Relaxed structures: Zn4SSeTe2

In Zn4SSeTe2, every Zn atom was replaced by Mg or Cd. Each began in the structure of Zn4SSeTe2, and the atoms and the lattice relaxed within its symmetry.

Zn4SSeTe2 (Cm), relaxed in vdW-DF3-opt2 (Quantum ESPRESSO):
{"group": "Cm", "cell": {"a": 13.672, "b": 4.126, "c": 7.145, "beta": 100.06}, "sites": [["S", "2a", 0.1887, 0.5, 0.5631], ["Se", "2a", 0.188, 0, 0.0621], ["Te", "2a", 0.435, 0, 0.8077], ["Te", "2a", 0.437, 0.5, 0.3164], ["Zn", "2a", 0.0063, 0, 0.0033], ["Zn", "2a", 0.0157, 0.5, 0.5044], ["Zn", "2a", 0.2392, 0, 0.7359], ["Zn", "2a", 0.2401, 0.5, 0.257]]}

Zn4SSeTe2 (Cm), relaxed in r2SCAN+D3(BJ)-ATM (our DFT code):
{"group": "Cm", "cell": {"a": 13.609, "b": 4.106, "c": 7.112, "beta": 100.06}, "sites": [["S", "2a", 0.1886, 0.5, 0.5632], ["Se", "2a", 0.188, 0, 0.0624], ["Te", "2a", 0.435, 0, 0.8078], ["Te", "2a", 0.4372, 0.5, 0.3159], ["Zn", "2a", 0.0065, 0, 0.0027], ["Zn", "2a", 0.0154, 0.5, 0.5044], ["Zn", "2a", 0.2391, 0, 0.7363], ["Zn", "2a", 0.2403, 0.5, 0.2572]]}

Zn4SSeTe2 (Cm), relaxed in HSEsol (our DFT code):
{"group": "Cm", "cell": {"a": 13.583, "b": 4.095, "c": 7.092, "beta": 100.05}, "sites": [["S", "2a", 0.3113, 0, 0.4367], ["Se", "2a", 0.3119, 0.5, 0.9375], ["Te", "2a", 0.063, 0, 0.6841], ["Te", "2a", 0.0651, 0.5, 0.1923], ["Zn", "2a", 0.2597, 0, 0.743], ["Zn", "2a", 0.2609, 0.5, 0.2634], ["Zn", "2a", 0.4847, 0, 0.4957], ["Zn", "2a", 0.4935, 0.5, 0.9973]]}

Zn4SSeTe2 (Cm), relaxed in LDA (SIESTA):
{"group": "Cm", "cell": {"a": 13.382, "b": 4.037, "c": 6.994, "beta": 100.11}, "sites": [["S", "2a", 0.1895, 0.5, 0.5645], ["Se", "2a", 0.1898, 0, 0.0621], ["Te", "2a", 0.4345, 0, 0.8073], ["Te", "2a", 0.436, 0.5, 0.3158], ["Zn", "2a", 0.0079, 0, 0.0037], ["Zn", "2a", 0.0167, 0.5, 0.5045], ["Zn", "2a", 0.2376, 0, 0.7329], ["Zn", "2a", 0.238, 0.5, 0.2592]]}

Mg4SSeTe2 (Cm), relaxed in HSE06 (our DFT code):
{"group": "Cm", "cell": {"a": 14.441, "b": 4.327, "c": 7.498, "beta": 100.0}, "sites": [["Mg", "2a", 0.2605, 0, 0.7431], ["Mg", "2a", 0.2624, 0.5, 0.2643], ["Mg", "2a", 0.4834, 0, 0.4946], ["Mg", "2a", 0.4916, 0.5, 0.997], ["S", "2a", 0.3108, 0, 0.4366], ["Se", "2a", 0.3109, 0.5, 0.9375], ["Te", "2a", 0.0638, 0, 0.6841], ["Te", "2a", 0.0666, 0.5, 0.1929]]}

Mg4SSeTe2 (Cm), relaxed in r2SCAN (our DFT code):
{"group": "Cm", "cell": {"a": 14.436, "b": 4.329, "c": 7.499, "beta": 100.02}, "sites": [["Mg", "2a", 0.2604, 0, 0.7434], ["Mg", "2a", 0.2625, 0.5, 0.264], ["Mg", "2a", 0.4835, 0, 0.4946], ["Mg", "2a", 0.4915, 0.5, 0.9971], ["S", "2a", 0.3108, 0, 0.4366], ["Se", "2a", 0.3109, 0.5, 0.9374], ["Te", "2a", 0.0637, 0, 0.6843], ["Te", "2a", 0.0666, 0.5, 0.1927]]}

Mg4SSeTe2 (Cm), relaxed in HSEsol (our DFT code):
{"group": "Cm", "cell": {"a": 14.345, "b": 4.3, "c": 7.446, "beta": 100.02}, "sites": [["Mg", "2a", 0.2606, 0, 0.7433], ["Mg", "2a", 0.2626, 0.5, 0.2643], ["Mg", "2a", 0.4833, 0, 0.4945], ["Mg", "2a", 0.4915, 0.5, 0.997], ["S", "2a", 0.3105, 0, 0.4363], ["Se", "2a", 0.3107, 0.5, 0.9375], ["Te", "2a", 0.064, 0, 0.6842], ["Te", "2a", 0.0668, 0.5, 0.193]]}

Cd4SSeTe2 (Cm), relaxed in HSE06 (our DFT code):
{"group": "Cm", "cell": {"a": 14.778, "b": 4.443, "c": 7.699, "beta": 100.02}, "sites": [["Cd", "2a", 0.259, 0, 0.7441], ["Cd", "2a", 0.2602, 0.5, 0.2621], ["Cd", "2a", 0.4855, 0, 0.4958], ["Cd", "2a", 0.4937, 0.5, 0.9972], ["S", "2a", 0.3107, 0, 0.4363], ["Se", "2a", 0.3115, 0.5, 0.9378], ["Te", "2a", 0.0637, 0, 0.6843], ["Te", "2a", 0.0657, 0.5, 0.1924]]}

Cd4SSeTe2 (Cm), relaxed in r2SCAN (our DFT code):
{"group": "Cm", "cell": {"a": 14.752, "b": 4.44, "c": 7.691, "beta": 100.04}, "sites": [["Cd", "2a", 0.2593, 0, 0.7441], ["Cd", "2a", 0.2606, 0.5, 0.2624], ["Cd", "2a", 0.4854, 0, 0.4957], ["Cd", "2a", 0.4935, 0.5, 0.9972], ["S", "2a", 0.3104, 0, 0.4361], ["Se", "2a", 0.3112, 0.5, 0.9379], ["Te", "2a", 0.0637, 0, 0.6843], ["Te", "2a", 0.0659, 0.5, 0.1924]]}

Cd4SSeTe2 (Cm), relaxed in vdW-DF3-opt2 (Quantum ESPRESSO):
{"group": "Cm", "cell": {"a": 14.777, "b": 4.444, "c": 7.7, "beta": 100.03}, "sites": [["Cd", "2a", 0.2596, 0, 0.744], ["Cd", "2a", 0.2607, 0.5, 0.2625], ["Cd", "2a", 0.485, 0, 0.4958], ["Cd", "2a", 0.4935, 0.5, 0.997], ["S", "2a", 0.3102, 0, 0.4359], ["Se", "2a", 0.3112, 0.5, 0.9379], ["Te", "2a", 0.064, 0, 0.6841], ["Te", "2a", 0.0659, 0.5, 0.1928]]}

Cd4SSeTe2 (Cm), relaxed in r2SCAN+D3(BJ)-ATM (our DFT code):
{"group": "Cm", "cell": {"a": 14.688, "b": 4.42, "c": 7.656, "beta": 100.04}, "sites": [["Cd", "2a", 0.2594, 0, 0.7441], ["Cd", "2a", 0.2608, 0.5, 0.2625], ["Cd", "2a", 0.4852, 0, 0.4956], ["Cd", "2a", 0.4934, 0.5, 0.9972], ["S", "2a", 0.3102, 0, 0.436], ["Se", "2a", 0.311, 0.5, 0.9379], ["Te", "2a", 0.0639, 0, 0.6843], ["Te", "2a", 0.066, 0.5, 0.1925]]}

Cd4SSeTe2 (Cm), relaxed in HSEsol (our DFT code):
{"group": "Cm", "cell": {"a": 14.59, "b": 4.388, "c": 7.599, "beta": 100.03}, "sites": [["Cd", "2a", 0.2592, 0, 0.7441], ["Cd", "2a", 0.2606, 0.5, 0.2623], ["Cd", "2a", 0.4854, 0, 0.4957], ["Cd", "2a", 0.4935, 0.5, 0.9973], ["S", "2a", 0.3104, 0, 0.4361], ["Se", "2a", 0.3112, 0.5, 0.9378], ["Te", "2a", 0.0638, 0, 0.6843], ["Te", "2a", 0.0659, 0.5, 0.1925]]}

Cd4SSeTe2 (Cm), relaxed in LDA (SIESTA):
{"group": "Cm", "cell": {"a": 14.382, "b": 4.322, "c": 7.488, "beta": 100.06}, "sites": [["Cd", "2a", 0.2605, 0, 0.7425], ["Cd", "2a", 0.2617, 0.5, 0.2646], ["Cd", "2a", 0.4847, 0, 0.4953], ["Cd", "2a", 0.4924, 0.5, 0.9969], ["S", "2a", 0.31, 0, 0.4353], ["Se", "2a", 0.3098, 0.5, 0.938], ["Te", "2a", 0.0644, 0, 0.6846], ["Te", "2a", 0.0665, 0.5, 0.1927]]}
